Monoclinic CaNi2Sb2 from first principles

CaNi2Sb2 was derived from SrNi2Sb2 (I4/mmm) by replacing Sr by Ca, then relaxing it anew from a structure of space group C2/m.

Method
Structure relaxed by r2SCAN in the program VASP. Also run on that structure: the hybrid HSE06 (VASP). Relaxed separately: PBEsol (VASP) and the machine-learned potential PET-OMat-S.

Computing times, on virtual CPUs of a shared Intel Xeon server
Method | k-points | One run
r2SCAN (VASP) | 9×9×7 | not given
r2SCAN (GPAW) | 9×9×7 | 3.7 min on 8 CPUs
PBEsol (VASP) | 9×9×7 | not given
r2SCAN-L (VASP) | 9×9×7 | not given
r2SCAN+rVV10 (VASP) | 9×9×7 | not given
HSE06 (VASP) | 8×8×6 | not given
PET-OMat-S | n/a | under 1 s on 1 CPU
PBEsol+DMFT (w2dynamics) | 8×8×6 | not given
One run is the wall time to compute the 5-atom cell from scratch, at fixed geometry with those k-points, plus any analysis of its bands, orbitals and charges, which differs between methods. HSE06 (VASP) takes its exact exchange from every second k-point along each axis. DMFT's k-points and times are for primitive cells, which can have fewer atoms, and one run covers its bands and all the iterations of its loop.

A machine-learned potential finds that this structure, once disturbed, distorts and gains at least 8 meV per atom. The properties listed below are for a state with no moment on Ni. HSE06 tends to make a metal's bands too wide and its moments too large, so a GGA is often nearer to measurement. The density of states is a broadened average over interpolated bands, and can be 20% or more from the value at the Fermi level itself.

Properties
Property | r2SCAN | HSE06 | PBEsol | PET-OMat-S
Formation energy (eV/atom) | −0.540 | n/a | −0.525 | −0.486
Volume per atom (Å³) | 20.20 | n/a | 19.79 | 20.54
Density of states at E_F (states/eV per atom) | 0.46 | 0.35 | 0.47 | n/a

It has no band gap in r2SCAN, and the states at the Fermi level are mainly Ni d. It has none in HSE06 either. Dynamical mean-field theory (PBEsol+DMFT in w2dynamics; U = 8.5 eV and J = 0.93 eV on Ni d; a static U of 2 eV on Sb p) describes the paramagnet at 600 K. Such results depend on U and J, and some true Mott insulators stay metals. The paramagnet is a Fermi liquid. It has a mass enhancement of 1.2 and no large unscreened d moment.

Stability
At 0 K, PET-OMat-S finds it unstable against strain. In r2SCAN another structure, of space group P4/nmm, lies 8 meV/atom lower.

Structure
Monoclinic, C2/m (No. 12), with a = 5.991 Å, b = 6.381 Å, c = 5.943 Å, β = 117.2°
Ni 4h (0, 0.207, 1/2)
Ca 2a (0, 0, 0)
Sb 4i (0.609, 0, 0.281)